Computed properties of Ta3InB (Pm-3m)

Ta3InB was modelled from Zr3InB (Pm-3m) by replacing Zr by Ta.

How was it computed?
r2SCAN: meta-GGA DFT (our DFT code), gave the structure
HSE06: hybrid DFT (our DFT code), relaxed for itself

Computing times, on virtual CPUs of a shared AMD EPYC server
Method | k-points | One run
r2SCAN (our DFT code) | 8×8×8 | 25 s on 1 CPU
r2SCAN+SOC (VASP) | 8×8×8 | not given
HSE06 (our DFT code) | 7×7×7 | 43 s on 2 CPUs
One run is the wall time to compute the 5-atom cell from scratch, at fixed geometry with those k-points, plus any analysis of its bands, orbitals and charges, which differs between methods.

A machine-learned potential finds that this structure, once disturbed, distorts and gains at least 15 meV per atom. The plasma energy is the unscreened one, from the bands' slopes on the Fermi surface, which was sampled on a fine grid of its own, and not on the k-mesh. It is not the plasmon's energy, which is shifted by transitions between bands. Among metals that have been measured, Drude fits to optical data mostly come within 10% of such values for simple and noble metals. They are up to about 40% lower for transition metals and their compounds, and lower still for strongly correlated ones. Spin-orbit coupling can matter with Ta: in tests on metals with 5d elements, it lowered the plasma energy by 5% typically and 17% at most. The product ρλ of resistivity and mean free path follows from the Fermi surface alone, which was sampled on a fine grid of its own, and not on the k-mesh. It assumes one mean free path λ for all electrons, and gives neither ρ nor λ by itself. The smaller it is, the less resistivity a thin film's or wire's surfaces add. As a guide to real films it is rough: among metals that have been measured, fits to resistivity against thickness match it for some, and are larger for most, at times tenfold. Spin-orbit coupling can matter with Ta: in tests on W and Pt, it raised ρλ by 10 to 25%. HSE06 tends to make a metal's bands too wide and its moments too large, so a GGA is often nearer to measurement.

Where are the atoms?
The crystal is cubic (Pm-3m). Its primitive cell in fractional coordinates:
a, b, c = 4.379, 4.379, 4.379 Å; α, β, γ = 90°, 90°, 90°
B 0.5 0.5 0.5
Ta 0 0.5 0.5
Ta 0.5 0 0.5
Ta 0.5 0.5 0
In 0 0 0

What does the calculation predict?
Property | r2SCAN | HSE06
Formation energy (eV/atom) | −0.007 | −0.034
Volume per atom (Å³) | 16.80 | 16.76
Drude plasma energy (mean over directions), in eV | 3.61 | n/a
Resistivity times mean free path, ρλ (mean over directions), in 10⁻¹⁶ Ω m² | 10.7 | n/a

It has no band gap in r2SCAN, and the states at the Fermi level are mainly Ta d. It has none in HSE06 either. The machine-learned potential PET-MAD-S 1.6 disagrees on the formation energy, giving −0.175 eV/atom.

What is known of its stability?
At 0 K, PBEsol in our DFT code finds no imaginary vibration at the zone centre, though optPBE-vdW in the program VASP finds almost no stiffness against one strain.